Hf2W2C3 (R-3m)

The starting structure is that of Nb4C3 (R-3m), with Nb replaced by equal parts of Hf and W in one ordered arrangement.

Structure relaxed by PBE in a DFT program. Relaxed separately: the machine-learned potential PET-OMat-S.

Computing times, on virtual CPUs of a shared Intel Xeon (Granite Rapids) server
Method | k-points | One run
PBE | 14×14×14 | 3.4 min on 2 CPUs
r2SCAN | 14×14×14 | 5.2 min on 2 CPUs
PET-OMat-S | n/a | under 1 s on 1 CPU
One run is the wall time to compute the 7-atom cell from scratch, at fixed geometry with those k-points, plus any analysis of its bands, orbitals and charges, which differs between methods.

The density of states is a broadened average over interpolated bands, and can be 20% or more from the value at the Fermi level itself. The formation energy's elemental references include diamond-cubic C. The k-mesh alone can make changes of about 3% in the density of states, so its trend here is hardly resolved.

data_Hf2W2C3
_symmetry_space_group_name_H-M 'R-3m'
_symmetry_Int_Tables_number 166
_cell_length_a 3.166
_cell_length_b 3.166
_cell_length_c 30.938
_cell_angle_alpha 90
_cell_angle_beta 90
_cell_angle_gamma 120
loop_
_atom_site_label
_atom_site_fract_x
_atom_site_fract_y
_atom_site_fract_z
C1 0 0 0.2528
C2 0 0 0
Hf1 0 0 0.1216
W1 0 0 0.3763

Property | Method and value
Formation energy (eV/atom) | PBE gives −0.251, PET-OMat-S gives −0.232
Volume per atom (Å³) | PBE gives 12.79, PET-OMat-S gives 12.79
Bulk modulus (GPa) | PET-OMat-S gives 237
Density of states at E_F (states/eV per atom) | PBE gives 0.48
Highest phonon at Γ (cm⁻¹) | PBE gives 660, PET-OMat-S gives 659

It has no band gap in PBE, and the states at the Fermi level are mainly Hf d and W d.

At 0 K, PBE finds no imaginary vibration at the zone centre, though PET-OMat-S finds it unstable, with imaginary vibration in a supercell of 28 atoms (down to 50i cm⁻¹).